Relaxed structures: Ti2C

The amount of Y in Ti2C was varied, by putting it in place of one Ti atom in cells of 48 and 12 atoms. In each cell the atoms and the lattice relaxed.

Ti2C (Fd-3m), relaxed in LDA (VASP):
{"group": "Fd-3m", "origin": 2, "cell": {"a": 8.481}, "sites": [["C", "16c", 0, 0, 0], ["Ti", "32e", 0.0056, 0.0056, 0.2444]]}

Ti2C (Fd-3m), relaxed in HISS (our DFT code):
{"group": "Fd-3m", "origin": 2, "cell": {"a": 8.544}, "sites": [["C", "16c", 0, 0, 0], ["Ti", "32e", 0.0067, 0.0067, 0.2433]]}

Y substituting for Ti in Ti2C (Fd-3m), 3.12% Y, relaxed in r2SCAN (our DFT code):
{"group": "R3m", "cell": {"a": 12.273, "c": 14.996}, "sites": [["C", "3a", 0, 0, 0.625], ["C", "9b", 0.0003, 0.5001, 0.6247], ["C", "9b", 0.087, 0.1739, 0.787], ["C", "9b", 0.1663, 0.0831, 0.4584], ["C", "18c", 0.001, 0.2505, 0.1253], ["Ti", "3a", 0, 0, 0.3813], ["Ti", "9b", 0.0787, 0.1574, 0.539], ["Ti", "9b", 0.0897, 0.1794, 0.0474], ["Ti", "9b", 0.1577, 0.0788, 0.7105], ["Ti", "9b", 0.1672, 0.3344, 0.2027], ["Ti", "9b", 0.1699, 0.3398, 0.7129], ["Ti", "9b", 0.1747, 0.0873, 0.2068], ["Ti", "18c", 0.0102, 0.2576, 0.871], ["Ti", "18c", 0.0889, 0.4133, 0.0437], ["Y", "3a", 0, 0, 0.8857]]}

Y substituting for Ti in Ti2C (Fd-3m), 3.12% Y, relaxed in PBEsol (our DFT code):
{"group": "R3m", "cell": {"a": 12.168, "c": 14.868}, "sites": [["C", "3a", 0, 0, 0.625], ["C", "9b", 0.0001, 0.5001, 0.6247], ["C", "9b", 0.0868, 0.1735, 0.7873], ["C", "9b", 0.1663, 0.0832, 0.4584], ["C", "18c", 0.0009, 0.2504, 0.1253], ["Ti", "3a", 0, 0, 0.381], ["Ti", "9b", 0.079, 0.158, 0.5393], ["Ti", "9b", 0.0894, 0.1788, 0.047], ["Ti", "9b", 0.1583, 0.0791, 0.7103], ["Ti", "9b", 0.1672, 0.3343, 0.203], ["Ti", "9b", 0.1697, 0.3393, 0.7125], ["Ti", "9b", 0.1742, 0.0871, 0.2067], ["Ti", "18c", 0.0095, 0.2569, 0.8712], ["Ti", "18c", 0.0884, 0.4134, 0.0436], ["Y", "3a", 0, 0, 0.8858]]}

Y substituting for Ti in Ti2C (Fd-3m), 3.12% Y, relaxed in HSE06 (our DFT code):
{"group": "R3m", "cell": {"a": 12.207, "c": 14.916}, "sites": [["C", "3a", 0, 0, 0.625], ["C", "9b", 0.0002, 0.5001, 0.6247], ["C", "9b", 0.087, 0.174, 0.7871], ["C", "9b", 0.1663, 0.0831, 0.4584], ["C", "18c", 0.001, 0.2505, 0.1253], ["Ti", "3a", 0, 0, 0.3815], ["Ti", "9b", 0.0785, 0.157, 0.5389], ["Ti", "9b", 0.0899, 0.1798, 0.0475], ["Ti", "9b", 0.1572, 0.0786, 0.7107], ["Ti", "9b", 0.1672, 0.3343, 0.2024], ["Ti", "9b", 0.1699, 0.3399, 0.7132], ["Ti", "9b", 0.1751, 0.0875, 0.2066], ["Ti", "18c", 0.0107, 0.2578, 0.8709], ["Ti", "18c", 0.0891, 0.4131, 0.0438], ["Y", "3a", 0, 0, 0.8852]]}

Y substituting for Ti in Ti2C (Fd-3m), 12.5% Y, relaxed in r2SCAN (our DFT code):
{"group": "R3m", "cell": {"a": 6.261, "c": 15.194}, "sites": [["C", "3a", 0, 0, 0.6239], ["C", "9b", 0.0111, 0.5056, 0.1212], ["Ti", "3a", 0, 0, 0.3759], ["Ti", "9b", 0.0287, 0.5144, 0.3809], ["Ti", "9b", 0.1792, 0.3584, 0.202], ["Y", "3a", 0, 0, 0.8878]]}

Y substituting for Ti in Ti2C (Fd-3m), 12.5% Y, relaxed in PBEsol (our DFT code):
{"group": "R3m", "cell": {"a": 6.207, "c": 15.047}, "sites": [["C", "3a", 0, 0, 0.624], ["C", "9b", 0.0107, 0.5054, 0.1213], ["Ti", "3a", 0, 0, 0.3758], ["Ti", "9b", 0.0275, 0.5137, 0.3804], ["Ti", "9b", 0.1786, 0.3571, 0.2024], ["Y", "3a", 0, 0, 0.8878]]}

Y substituting for Ti in Ti2C (Fd-3m), 12.5% Y, relaxed in LDA (VASP):
{"group": "R3m", "cell": {"a": 6.154, "c": 14.92}, "sites": [["C", "3a", 0, 0, 0.6239], ["C", "9b", 0.0105, 0.5053, 0.1213], ["Ti", "3a", 0, 0, 0.3754], ["Ti", "9b", 0.0266, 0.5133, 0.3803], ["Ti", "9b", 0.1779, 0.3559, 0.2025], ["Y", "3a", 0, 0, 0.8885]]}

Y substituting for Ti in Ti2C (Fd-3m), 12.5% Y, relaxed in HISS (our DFT code):
{"group": "R3m", "cell": {"a": 6.205, "c": 15.08}, "sites": [["C", "3a", 0, 0, 0.6239], ["C", "9b", 0.012, 0.506, 0.1211], ["Ti", "3a", 0, 0, 0.3758], ["Ti", "9b", 0.0294, 0.5147, 0.3813], ["Ti", "9b", 0.1799, 0.3598, 0.2018], ["Y", "3a", 0, 0, 0.8879]]}

Y substituting for Ti in Ti2C (Fd-3m), 12.5% Y, relaxed in HSE06 (our DFT code):
{"group": "R3m", "cell": {"a": 6.227, "c": 15.12}, "sites": [["C", "3a", 0, 0, 0.624], ["C", "9b", 0.0114, 0.5057, 0.1212], ["Ti", "3a", 0, 0, 0.3761], ["Ti", "9b", 0.0291, 0.5146, 0.381], ["Ti", "9b", 0.1796, 0.3593, 0.2019], ["Y", "3a", 0, 0, 0.8875]]}
